Relaxed structures: Sn3SiO8

One point defect at a time was put into Sn3SiO8: Sn vacancy (site 1 of 2); Li interstitial. The perfect cell has 24 atoms. Its lattice was held, and the atoms relaxed.

A neutral Sn vacancy (site 1 of 2) in Sn3SiO8 (Cmmm), 24-atom cell, spin-polarized, relaxed in PBEsol (VASP):
23
Lattice="0 -6.5327 0 -6.5459 0 0 3.2729 3.2663 -6.1843" pbc="T T T"
Sn -3.273 -3.266 -6.163
O -3.273 -1.305 -6.178
O -3.273 1.305 -6.178
Sn 0 -3.266 -4.603
O -2.059 -3.266 -4.429
O 2.059 -3.266 -4.429
O -1.09 0 -4.41
O 1.09 0 -4.41
O 0 -4.679 -3.074
Si -3.273 -3.266 -3.092
O 0 -1.853 -3.074
O -3.273 -1.542 -3.095
O -3.273 1.542 -3.095
Si 0 0 -3.024
O -5.333 0 -1.759
Sn -3.273 0 -1.795
O -1.213 0 -1.759
O -4.48 -3.266 -1.722
O -2.066 -3.266 -1.722
Sn 0 -3.266 -1.491
O -3.273 -5.289 -0.058
O -3.273 -1.244 -0.058
Sn -3.273 -3.266 -0.021

A neutral Li interstitial in Sn3SiO8 (Cmmm), 24-atom cell, relaxed in PBEsol (VASP):
{"group": "C2/m", "cell": {"a": 9.248, "b": 12.369, "c": 6.533, "beta": 134.94}, "sites": [["Li", "2b", 0, 0.5, 0], ["O", "4i", 0.2259, 0, 0.693], ["O", "4i", 0.2359, 0.5, 0.706], ["O", "8j", 0.0652, 0.3934, 0.8359], ["O", "8j", 0.0677, 0.1105, 0.8352], ["O", "8j", 0.2302, 0.2491, 0.673], ["Si", "4i", 0.2408, 0, 0.0018], ["Sn", "4e", 0.25, 0.25, 0], ["Sn", "8j", 0.245, 0.1207, 0.4897]]}
